Relaxed structures: YNiAlGa

In YNiAlGa, every Ni atom was replaced by Co or Cu. Each began in the structure of YNiAlGa, and the atoms and the lattice relaxed within its symmetry.

YNiAlGa (Cmc21), relaxed in MS-B86bl (VASP):
{"group": "Cmc2_1", "cell": {"a": 4.035, "b": 10.271, "c": 6.777}, "sites": [["Al", "4a", 0, 0.3411, 0.9434], ["Ga", "4a", 0, 0.3473, 0.5539], ["Ni", "4a", 0, 0.2157, 0.2514], ["Y", "4a", 0, 0.0626, 0.7512]]}

YCoAlGa (Cmc21), relaxed in HSE06 (our DFT code):
{"group": "Cmc2_1", "cell": {"a": 3.976, "b": 10.055, "c": 6.919}, "sites": [["Al", "4a", 0, 0.334, 0.9428], ["Co", "4a", 0, 0.2159, 0.2532], ["Ga", "4a", 0, 0.3429, 0.5542], ["Y", "4a", 0, 0.0587, 0.7498]]}

YCuAlGa (Cmc21), relaxed in PBEsol (our DFT code):
{"group": "Cmc2_1", "cell": {"a": 4.244, "b": 9.96, "c": 6.571}, "sites": [["Al", "4a", 0, 0.3676, 0.945], ["Cu", "4a", 0, 0.2064, 0.2503], ["Ga", "4a", 0, 0.3682, 0.5516], ["Y", "4a", 0, 0.0813, 0.7531]]}

YCuAlGa (Cmc21), relaxed in MS-B86bl (VASP):
{"group": "Cmc2_1", "cell": {"a": 4.265, "b": 10.089, "c": 6.661}, "sites": [["Al", "4a", 0, 0.3658, 0.9442], ["Cu", "4a", 0, 0.2088, 0.2502], ["Ga", "4a", 0, 0.3664, 0.5532], ["Y", "4a", 0, 0.0792, 0.7525]]}

YCuAlGa (Cmc21), relaxed in HSE06 (our DFT code):
{"group": "Cmc2_1", "cell": {"a": 4.324, "b": 10.062, "c": 6.612}, "sites": [["Al", "4a", 0, 0.3709, 0.9445], ["Cu", "4a", 0, 0.206, 0.2505], ["Ga", "4a", 0, 0.3706, 0.5523], ["Y", "4a", 0, 0.0843, 0.7527]]}
